Monoclinic Na2Pb2Se3 from first principles

This crystal was built from Li2Sn2Se3 (C2/m) by replacing Sn by Pb, then replacing Li by Na.

Method
r2SCAN: meta-GGA DFT (our DFT code), gave the structure
HSE06: hybrid DFT (VASP), at the r2SCAN geometry
PBEsol: plane-wave DFT (our DFT code), relaxed for itself
PET-OMat-S: machine-learned potential, relaxed for itself

Computing times, on virtual CPUs of a shared AMD EPYC server
Method | k-points | One run
r2SCAN (our DFT code) | 7×7×5 | 95 s on 1 CPU
PBEsol (our DFT code) | 7×7×5 | 51 s on 1 CPU
DD-PBE0 (VASP) | 4×4×3 | not given
HSE06 (VASP) | 4×4×3 | not given
PET-OMat-S | n/a | under 1 s on 1 CPU
One run is the wall time to compute the 7-atom cell from scratch, at fixed geometry with those k-points, plus any analysis of its bands, orbitals and charges, which differs between methods. One run of DD-PBE0 (VASP) leaves out the run for its permittivity.

The cell's proportions changed by 33% as it relaxed. Spin-orbit coupling is left out of the properties listed below, though the crystal holds Pb.

Structure
The crystal is monoclinic (C2/m). Its primitive cell in extended XYZ format, in Å:
7
Lattice="8.4335 -2.2299 -0.3172 8.4335 2.2299 -0.3172 -4.1631 0 6.2304" pbc="T T T"
Na -1.339 0 6.087
Na 14.043 0 -0.491
Se 0 0 0
Se 0.929 0 4.275
Se 11.775 0 1.321
Pb 3.701 0 3.835
Pb 9.002 0 1.761

Na has 4 Se at 2.83 to 2.90 Å; Pb has 5 Se at 2.81 to 3.15 Å.

Properties
Band gap (eV): r2SCAN gives 1.45, HSE06 gives 1.82, PBEsol gives 1.13
Formation energy (eV/atom): r2SCAN gives −0.886, PBEsol gives −0.698, PET-OMat-S gives −0.755
Volume per atom (Å³): r2SCAN gives 32.64, PBEsol gives 32.07, PET-OMat-S gives 33.63
Mean static permittivity: PBEsol gives 32.3
Bulk modulus (GPa): PBEsol gives 24, PET-OMat-S gives 21
Harmonic-mean electron mass (m_e): r2SCAN gives 0.478, PBEsol gives 0.484

In r2SCAN the gap is indirect; the valence edge is mainly Se p; the conduction edge is mainly Pb p. TM in the program VASP has no result, as its relaxation didn't settle in 14 steps.

Stability
At 0 K, r2SCAN finds no imaginary vibration at the zone centre.